Hexagonal Zr3PtPdNiSi3 from first principles

Zr3PtPdNiSi3 was derived from Zr3PtPdNiAl3 (P-6) by rearranging the Pd and Pt atoms into a pattern of space group P-62m, then replacing Al by Si.

How was it computed?
r2SCAN: meta-GGA DFT (VASP), gave the structure
PBEsol: plane-wave DFT (VASP), relaxed for itself
MACE-MPA-0: machine-learned potential, relaxed for itself
TM: meta-GGA DFT (VASP), at the r2SCAN geometry

Computing times, on virtual CPUs of a shared AMD EPYC server
Method | k-points | One run
r2SCAN (VASP) | 5×5×5 | not given
r2SCAN (GPAW) | 5×5×5 | 28 min on 8 CPUs
PBEsol (VASP) | 5×5×5 | not given
TM (VASP) | 5×5×5 | not given
MACE-MPA-0 | n/a | under 1 s on 1 CPU
One run is the wall time to compute the 18-atom cell from scratch, at fixed geometry with those k-points, plus any analysis of its bands, orbitals and charges, which differs between methods.

The properties listed below are for a state with no moment on Ni. TM is Tao and Mo's meta-GGA, which comes from an expansion of the density matrix. The density of states is a broadened average over interpolated bands, and can be 20% or more from the value at the Fermi level itself.

Where are the atoms?
{"space_group": "P-62m (No. 189)", "abc_angstrom": [6.639, 6.639, 7.682], "angles": [90, 90, 120], "sites": [["Si", "3g", 0, 0.7524, 0.5], ["Si", "3f", 0, 0.7514, 0], ["Ni", "2e", 0, 0, 0.2483], ["Zr", "6i", 0, 0.3892, 0.2495], ["Pd", "2d", 0.3333, 0.6667, 0.5], ["Pt", "2c", 0.3333, 0.6667, 0]]}

What does the calculation predict?
Method | Formation energy (eV/atom) | Volume per atom (Å³) | Bulk modulus (GPa) | Density of states within 0.4 eV of E_F (states/eV per atom)
r2SCAN | −0.854 | 16.29 | n/a | 0.48
PBEsol | −0.879 | 15.98 | n/a | 0.57
MACE-MPA-0 | −0.847 | 16.32 | 162 | n/a
TM | n/a | n/a | n/a | 0.56

It has no band gap in r2SCAN.

What is known of its stability?
At 0 K, MACE-MPA-0 finds no imaginary vibration in a supercell of 72 atoms.